Relaxed structures: HfTiZr2O8

One point defect at a time was put into HfTiZr2O8: O vacancy (4-fold site); Zr vacancy; O interstitial. The perfect cell has 24 atoms. Its lattice was held, and the atoms relaxed.

A neutral Zr vacancy in HfTiZr2O8 (I-42m), 24-atom cell, spin-polarized, relaxed in PBEsol (VASP):
23
Lattice="0 3.5453 -5.1696 0 -3.5453 -5.1696 -7.0906 0 0" pbc="T T T"
O -1.882 0.083 -9.01
O -4.882 0.018 -8.62
Zr -5.318 1.773 -7.692
O -0.012 1.432 -6.787
O -3.534 2.113 -6.787
O -3.739 -2.044 -6.566
O -6.897 -1.501 -6.566
O -1.942 0.088 -6.284
O -5.088 0.15 -5.976
Ti -0.202 -3.462 -5.158
Ti -3.343 -0.084 -5.158
Hf -0.046 0.046 -5.149
Hf -3.5 3.499 -5.149
O -3.739 1.536 -4.31
O -6.897 2.009 -4.31
O -7.034 -1.924 -4.147
O -3.602 -1.621 -4.147
O -1.664 -0.083 -3.841
O -5.754 -0.018 -3.45
Zr -5.318 1.773 -2.658
Zr -1.773 -1.773 -2.628
O -1.603 -0.088 -1.114
O -5.548 -0.15 -0.806

A neutral O interstitial in HfTiZr2O8 (I-42m), 24-atom cell, relaxed in PBEsol (VASP):
25
Lattice="0 3.5453 -5.1696 0 -3.5453 -5.1696 -7.0906 0 0" pbc="T T T"
O -5.034 -0.059 -8.793
O -2.352 -0.024 -8.598
Zr -5.276 1.647 -7.747
O -0.033 1.361 -6.871
O -7.052 -1.756 -6.802
O -3.583 -2.104 -6.696
O -3.52 1.87 -6.689
O -5.163 -0.127 -6.2
O -1.906 -0.213 -6.092
Hf -7.073 -0.19 -5.256
Ti -3.564 -0.081 -5.244
Hf -3.554 3.456 -5.153
O -6.471 1.735 -4.532
O -0.097 -2.054 -4.292
O -3.483 -1.596 -4.201
O -3.539 1.454 -4.167
O -0.592 2.428 -4.125
O -5.574 -0.193 -3.625
O -1.303 0.013 -3.574
Zr -5.248 1.616 -2.657
Zr -1.777 -1.766 -2.649
Zr -1.858 1.717 -2.532
O -5.4 -0.079 -1.095
O -1.671 -0.05 -1.037
Ti -7.055 0.085 -0.273
